Relaxed structures: Zr3CN2

One point defect at a time was put into Zr3CN2: C vacancy; N vacancy; B interstitial. The perfect cell has 24 atoms. Its lattice was held, and the atoms relaxed.

A neutral B interstitial in Zr3CN2 (P-3m1), 24-atom cell, relaxed in PBEsol (VASP):
{"group": "P3m1", "cell": {"a": 6.509, "c": 7.943}, "sites": [["B", "1a", 0, 0, 0.9634], ["C", "1c", "2/3", "1/3", 0.9941], ["C", "3d", 0.1482, 0.2965, 0.9995], ["N", "1a", 0, 0, 0.6424], ["N", "1b", "1/3", "2/3", 0.3347], ["N", "3d", 0.0007, 0.5004, 0.6587], ["N", "3d", 0.3432, 0.1716, 0.3409], ["Zr", "1a", 0, 0, 0.2214], ["Zr", "1b", "1/3", "2/3", 0.8283], ["Zr", "1c", "2/3", "1/3", 0.4898], ["Zr", "3d", 0.1703, 0.3405, 0.5041], ["Zr", "3d", 0.3455, 0.1728, 0.8189], ["Zr", "3d", 0.5004, 0.0007, 0.1581]]}
